Relaxed structures: InGa3Se4

Sheets with different numbers of (001) layers were taken from layered InGa3Se4, stacked as in the bulk. Indices refer to the conventional cell of the ordered crystal (P2/m). On the hexagonal axes of the simpler crystal in which Ga and In aren't told apart, (001) is of the type {0001}. Each sheet stands free in vacuum, and its atoms and in-plane lattice relaxed.

InGa3Se4 (P2/m), relaxed in rVV10 (our DFT code):
{"group": "P2/m", "cell": {"a": 6.776, "b": 3.907, "c": 16.343, "beta": 90.23}, "sites": [["Ga", "2m", 0.3396, 0, 0.1736], ["Ga", "2m", 0.3431, 0, 0.3274], ["Ga", "2n", 0.1652, 0.5, 0.8371], ["In", "2n", 0.1666, 0.5, 0.6763], ["Se", "2m", 0.3358, 0, 0.9053], ["Se", "2m", 0.3419, 0, 0.5932], ["Se", "2n", 0.175, 0.5, 0.1005], ["Se", "2n", 0.1848, 0.5, 0.3991]]}

InGa3Se4 (P2/m), relaxed in r2SCAN+D3(BJ) (our DFT code):
{"group": "P2/m", "cell": {"a": 6.62, "b": 3.815, "c": 16.383, "beta": 90.22}, "sites": [["Ga", "2m", 0.3409, 0, 0.1753], ["Ga", "2m", 0.3442, 0, 0.3257], ["Ga", "2n", 0.1654, 0.5, 0.8357], ["In", "2n", 0.1674, 0.5, 0.6783], ["Se", "2m", 0.3355, 0, 0.9023], ["Se", "2m", 0.3417, 0, 0.5962], ["Se", "2n", 0.1755, 0.5, 0.1041], ["Se", "2n", 0.1849, 0.5, 0.3952]]}

A sheet of InGa3Se4 (P2/m), 1 layer, relaxed in HSE06+D3 (VASP):
8
Lattice="6.6303 0 0 0 3.819 0 0 0 18.1011" pbc="T T F"
Se 2.231 0 6.533
Se 5.478 1.91 6.643
Ga 1.112 1.91 7.637
Ga 4.382 0 7.801
In 1.135 1.91 10.233
Ga 4.369 0 10.282
Se 5.43 1.91 11.419
Se 2.296 0 11.572

A sheet of InGa3Se4 (P2/m), 1 layer, relaxed in rVV10 (our DFT code):
8
Lattice="6.7593 0 0 0 3.8967 0 0 0 18.1011" pbc="T T F"
Se 2.277 0 6.489
Se 5.582 1.948 6.599
Ga 1.131 1.948 7.614
Ga 4.47 0 7.791
In 1.155 1.948 10.245
Ga 4.457 0 10.3
Se 5.535 1.948 11.466
Se 2.342 0 11.616

A sheet of InGa3Se4 (P2/m), 1 layer, relaxed in r2SCAN+D3(BJ) (our DFT code):
8
Lattice="6.6183 0 0 0 3.8143 0 0 0 18.1011" pbc="T T F"
Se 2.229 0 6.534
Se 5.466 1.907 6.653
Ga 1.111 1.907 7.635
Ga 4.372 0 7.815
In 1.137 1.907 10.218
Ga 4.359 0 10.279
Se 5.421 1.907 11.412
Se 2.292 0 11.573

A sheet of InGa3Se4 (P2/m), 2 layers, relaxed in HSE06+D3 (VASP):
16
Lattice="6.6279 0 0 0 3.8179 0 0 0 26.2481" pbc="T T F"
Se 2.228 0 6.428
Se 5.472 1.909 6.535
Ga 1.107 1.909 7.529
Ga 4.379 0 7.695
In 1.129 1.909 10.125
Ga 4.366 0 10.176
Se 5.426 1.909 11.315
Se 2.291 0 11.459
Se 4.399 0 14.789
Se 1.263 1.909 14.933
Ga 2.324 0 16.072
In 5.561 1.909 16.123
Ga 2.311 0 18.553
Ga 5.583 1.909 18.719
Se 1.217 1.909 19.713
Se 4.462 0 19.82

A sheet of InGa3Se4 (P2/m), 2 layers, relaxed in rVV10 (our DFT code):
16
Lattice="6.7669 0 0 0 3.9019 0 0 0 26.2481" pbc="T T F"
Se 2.284 0 6.488
Se 5.589 1.951 6.593
Ga 1.132 1.951 7.606
Ga 4.48 0 7.788
In 1.151 1.951 10.235
Ga 4.466 0 10.299
Se 5.545 1.951 11.47
Se 2.34 0 11.6
Se 4.491 0 14.648
Se 1.285 1.951 14.778
Ga 2.364 0 15.949
In 5.679 1.951 16.013
Ga 2.35 0 18.46
Ga 5.698 1.951 18.642
Se 1.241 1.951 19.655
Se 4.546 0 19.76

A sheet of InGa3Se4 (P2/m), 2 layers, relaxed in r2SCAN+D3(BJ) (our DFT code):
16
Lattice="6.6187 0 0 0 3.8147 0 0 0 26.2481" pbc="T T F"
Se 2.235 0 6.521
Se 5.468 1.907 6.636
Ga 1.113 1.907 7.618
Ga 4.379 0 7.801
In 1.135 1.907 10.198
Ga 4.365 0 10.266
Se 5.426 1.907 11.402
Se 2.291 0 11.547
Se 4.389 0 14.701
Se 1.255 1.907 14.846
Ga 2.316 0 15.982
In 5.546 1.907 16.05
Ga 2.302 0 18.447
Ga 5.568 1.907 18.631
Se 1.212 1.907 19.612
Se 4.446 0 19.727
